SrOsFeO6 (P-31m)

SrOsFeO6 was built from BaOsFeO6 (P312) by rearranging the Fe and Os atoms into a pattern of space group P-31m, then replacing Ba by Sr.

The geometry is from PBEsol (VASP, 520 eV cutoff) under symmetry constraints. Single-point runs followed with mBEEF (VASP). Values from the machine-learned potential SevenNet-l3i5 follow a separate relaxation.

Computing times, on virtual CPUs of a shared Intel Xeon server
Method | k-points | One run
PBEsol (VASP) | 7×7×3 | not given
r2SCAN (VASP) | 7×7×3 | not given
mBEEF (VASP) | 7×7×3 | not given
HSE06 (VASP) | 4×4×2 | not given
SevenNet-l3i5 | n/a | 1 s on 1 CPU
PBEsol+DMFT (w2dynamics) | 8×8×4 | 11 min on 8 CPUs
One run is the wall time to compute the 18-atom cell from scratch, at fixed geometry with those k-points, plus any analysis of its bands, orbitals and charges, which differs between methods. DMFT's k-points and times are for primitive cells, which can have fewer atoms, and one run covers its bands and all the iterations of its loop.

mBEEF is a meta-GGA that was fitted to molecules, solids and adsorption together. The density of states is a broadened average over interpolated bands, and can be 20% or more from the value at the Fermi level itself. Bulk SrOsFeO6 was computed with parallel spins. At its relaxed geometry under PBEsol, one antiparallel start ends about 95 meV per magnetic atom lower, so the moment, gap and stability given are not the ground state's.

The crystal is trigonal (P-31m). Its primitive cell in extended XYZ format, in Å:
18
Lattice="5.1006 0 0 -2.5503 4.4172 0 0 0 10.5172" pbc="T T T"
O -0.549 4.384 3.643
O -0.654 4.384 8.955
O 4.1 1.699 3.643
O 4.152 1.609 8.955
O 1.55 2.651 3.643
O 1.602 2.741 8.955
O 3.551 2.651 1.615
O 3.499 2.741 6.821
O 0.549 4.384 1.615
O 0.654 4.384 6.821
O 1 1.699 1.615
O 0.948 1.609 6.821
Fe 0 2.911 2.629
Fe 2.55 1.439 2.629
Os 0 2.911 7.888
Os 2.55 1.439 7.888
Sr 2.55 4.384 0.233
Sr 2.55 4.384 5.025

Method | Formation energy (eV/atom) | Spin moment per atom (μB) | Volume per atom (Å³) | Density of states within 0.4 eV of E_F (states/eV per atom)
PBEsol | −1.566 | 0.30 | 13.16 | 0.45
SevenNet-l3i5 | n/a | n/a | 14.12 | n/a
mBEEF | n/a | 0.31 | n/a | 0.40

It has no band gap in PBEsol, and the states at the Fermi level are mainly Os d, O p and Fe d. In Quantum ESPRESSO, PBEsol converged to another spin state. Dynamical mean-field theory (PBEsol+DMFT in w2dynamics; U = 7.2 eV and J = 0.82 eV on Fe d; a static U of 8 eV on O p) describes the paramagnet at 600 K. Such results depend on U and J, and a gap is typically 0.6 eV off. The paramagnet is an insulator, whose states are 0% Fe d just below the gap and 0% just above. It has a gap of about 0.3 eV and unscreened d moments of up to 2.9 μB.

At 0 K, SevenNet-l3i5 finds almost no stiffness against one strain.